Crystal record: LiNi2AlO4 (P4/nmm)

The starting structure is that of LiPd2BiO4 (P4/nmm), with Pd replaced by Ni, and Bi replaced by Al.

Method
VASP relaxed the atoms and the lattice in PBE+U, with PBE PAW potentials (Li_sv, O, Al, Ni_pv), a 520 eV cutoff, Gaussian smearing of 0.05 eV, U = 6.2 eV on Ni d and 3×3×6 k-points along the computed cell's own vectors. r2SCAN was run once at that geometry, with no U, from the same starting spins. The spins are collinear and spin–orbit coupling is left out, so no moment has an orbital part. An atom's moment is the part within a sphere round it, so the atoms' moments needn't add up to the cell's. In a test, such moments on V to Ni lay typically 0.2 to 0.4 μB from measured ordered moments. In a test, a search of spin orders like the one below ended with antiparallel spins for three in four known antiferromagnets, and with parallel ones for seven in eight ferromagnets.

Computing times, on virtual CPUs of a shared Intel Xeon server
Method | k-points | Work | Runs | Total CPU time
PBE+U (VASP) | 3×3×6 | 1 cell of 16 atoms, relaxed | 10 | 3.1 h
r2SCAN (VASP) | 3×3×6 | 1 cell of 16 atoms, fixed geometry | 1 | 17 min
A total includes any relaxation, mostly from another method's geometry, and further runs for band edges, spin states, other properties or references, whose cells and meshes can differ.

The atoms moved far, or the cell changed much in shape, as it relaxed. So its bonds may not be those of the starting structure. The PBE+U formation energy is against the pure elements, each relaxed by the same method but with no U on Ni. It includes the fitted corrections of Wang et al. (2021) that the Materials Project uses: −0.687 eV for each O and −2.541 eV for each Ni. In a test on known compounds, such values lay typically 0.05 eV per atom from measured enthalpies, and over 0.18 in one case of ten. It doesn't show whether the crystal is stable against other compounds.

Structure
The crystal is tetragonal (P4/nmm). Its 16-atom cell in JSON:
{"lattice_angstrom": [[7.2751, 0.0, 0.0], [0.0, 7.2751, 0.0], [0.0, 0.0, 3.3605]], "species": ["Li", "Li", "O", "O", "O", "O", "O", "O", "O", "O", "Al", "Al", "Ni", "Ni", "Ni", "Ni"], "fractional": [[0.0, 0.0, 0.5], [0.5, 0.5, 0.5], [0.2512, 0.0, 0.749], [0.0, 0.7488, 0.251], [0.7488, 0.0, 0.749], [0.2488, 0.5, 0.251], [0.0, 0.2512, 0.251], [0.5, 0.2488, 0.749], [0.7512, 0.5, 0.251], [0.5, 0.7512, 0.749], [0.0, 0.5, 0.3014], [0.5, 0.0, 0.6986], [0.25, 0.25, 0.0], [0.25, 0.75, 0.0], [0.75, 0.75, 0.0], [0.75, 0.25, 0.0]]}

Spin moments in μB, in the same order of atoms:
PBE+U: 0.00 0.00 0.00 0.00 0.00 0.00 0.00 0.00 0.00 0.00 0.00 0.00 1.75 −1.75 1.75 −1.75
r2SCAN: 0.00 0.00 0.00 0.00 0.00 0.00 0.00 0.00 0.00 0.00 0.00 0.00 0.00 0.00 0.00 0.00

Results
Property | Method and value
Net spin moment of the 16-atom cell | PBE+U gives 0.00 μB, r2SCAN gives 0.00 μB
Formation energy | PBE+U gives −1.780 eV/atom
Volume | PBE+U gives 11.12 Å³ per atom

In PBE+U the state given has antiparallel spins that cancel, and a gap at the computed k-points. Its spins started with sizes of 3 μB on Ni. The crystal was first relaxed from a start with parallel spins, and two other patterns of signs were then tried at that geometry. The lower lay 26 meV per atom of Ni below the first state, so it was relaxed in its turn and is the one given. The first had parallel spins, with a net moment of 7.96 μB for this cell. An order that wasn't tried may lie lower. The relaxation kept the symmetry of the atoms and their starting spins. Any distortions of under 0.02 Å were then averaged out. r2SCAN reached another spin state than PBE+U did.